Relaxed structures: Ta3Mo

Films of Ta3Mo were cut with (001) or (100) faces. Each has the bulk's composition, and bare surfaces. Indices refer to the conventional cell of the ordered crystal (Pmma). On the cubic axes of the simpler crystal in which Mo and Ta aren't told apart, (001) is of the type {110} and (100) is of the type {110}. The in-plane lattice was held at the bulk's, and all atoms relaxed.

Ta3Mo (Pmma), relaxed in r2SCAN (our DFT code):
{"group": "Pmma", "cell": {"a": 4.626, "b": 3.247, "c": 9.237}, "sites": [["Mo", "2f", 0.25, 0.5, 0.1254], ["Ta", "2e", 0.25, 0, 0.3631], ["Ta", "2e", 0.25, 0, 0.8825], ["Ta", "2f", 0.25, 0.5, 0.6201]]}

Ta3Mo (Pmma), relaxed in PBEsol (GPAW):
{"group": "Pmma", "cell": {"a": 4.601, "b": 3.226, "c": 9.171}, "sites": [["Mo", "2f", 0.25, 0.5, 0.125], ["Ta", "2e", 0.25, 0, 0.3643], ["Ta", "2e", 0.25, 0, 0.882], ["Ta", "2f", 0.25, 0.5, 0.6213]]}

Ta3Mo (Pmma), relaxed in r2SCAN+SOC (our DFT code):
{"group": "Pmma", "cell": {"a": 4.627, "b": 3.248, "c": 9.234}, "sites": [["Mo", "2f", 0.25, 0.5, 0.1254], ["Ta", "2e", 0.25, 0, 0.3628], ["Ta", "2e", 0.25, 0, 0.8825], ["Ta", "2f", 0.25, 0.5, 0.6198]]}

The (001) surface of Ta3Mo (Pmma), 9.2 Å film, relaxed in r2SCAN (our DFT code):
8
Lattice="4.6272 0 0 0 3.2475 0 0 0 19.945" pbc="T T F"
Ta 1.157 1.624 6.569
Ta 3.47 0 6.691
Mo 3.47 1.624 8.828
Ta 1.157 0 8.865
Ta 3.47 0 11.08
Mo 1.157 1.624 11.117
Ta 1.157 0 13.254
Ta 3.47 1.624 13.376

The (001) surface of Ta3Mo (Pmma), 9.2 Å film, relaxed in PBEsol (GPAW):
8
Lattice="4.6014 0 0 0 3.2257 0 0 0 19.945" pbc="T T F"
Ta 1.15 1.613 6.598
Ta 3.451 0 6.695
Mo 3.451 1.613 8.834
Ta 1.15 0 8.872
Ta 3.451 0 11.073
Mo 1.15 1.613 11.111
Ta 1.15 0 13.25
Ta 3.451 1.613 13.347

The (001) surface of Ta3Mo (Pmma), 9.2 Å film, relaxed in r2SCAN+SOC (our DFT code):
8
Lattice="4.6267 0 0 0 3.2475 0 0 0 19.945" pbc="T T F"
Ta 1.157 1.624 6.565
Ta 3.47 0 6.693
Mo 3.47 1.624 8.828
Ta 1.157 0 8.866
Ta 3.47 0 11.079
Mo 1.157 1.624 11.117
Ta 1.157 0 13.252
Ta 3.47 1.624 13.38

The (100) surface of Ta3Mo (Pmma), 9.2 Å film, relaxed in r2SCAN (our DFT code):
16
Lattice="3.2475 0 0 0 9.2351 0 0 0 19.8965" pbc="T T F"
Ta 0 3.363 6.548
Ta 1.624 5.754 6.494
Mo 1.624 1.165 6.614
Ta 0 8.168 6.628
Ta 0 1.12 8.817
Ta 1.624 3.498 8.786
Ta 0 5.836 8.762
Mo 1.624 8.075 8.794
Mo 1.624 1.16 11.102
Ta 0 3.399 11.135
Ta 1.624 5.737 11.111
Ta 0 8.115 11.079
Ta 0 1.067 13.269
Ta 0 5.872 13.348
Mo 1.624 8.07 13.283
Ta 1.624 3.481 13.402

The (100) surface of Ta3Mo (Pmma), 9.2 Å film, relaxed in PBEsol (GPAW):
16
Lattice="3.2257 0 0 0 9.1701 0 0 0 19.8965" pbc="T T F"
Ta 1.613 5.725 6.512
Mo 1.613 1.154 6.642
Ta 0 3.352 6.559
Ta 0 8.103 6.626
Ta 0 1.114 8.822
Ta 1.613 3.47 8.793
Ta 0 5.792 8.768
Mo 1.613 8.021 8.796
Mo 1.613 1.149 11.101
Ta 0 3.378 11.129
Ta 1.613 5.701 11.104
Ta 0 8.057 11.074
Ta 0 1.067 13.27
Ta 0 5.819 13.338
Mo 1.613 8.016 13.254
Ta 1.613 3.445 13.385

The (100) surface of Ta3Mo (Pmma), 9.2 Å film, relaxed in r2SCAN+SOC (our DFT code):
16
Lattice="3.2475 0 0 0 9.2338 0 0 0 19.8965" pbc="T T F"
Ta 0 3.358 6.546
Ta 1.624 5.748 6.493
Mo 1.624 1.166 6.611
Ta 0 8.169 6.631
Ta 0 1.12 8.818
Ta 1.624 3.499 8.787
Ta 0 5.837 8.762
Mo 1.624 8.075 8.796
Mo 1.624 1.159 11.101
Ta 0 3.397 11.134
Ta 1.624 5.735 11.11
Ta 0 8.114 11.078
Ta 0 1.065 13.266
Mo 1.624 8.068 13.285
Ta 1.624 3.486 13.403
Ta 0 5.876 13.35
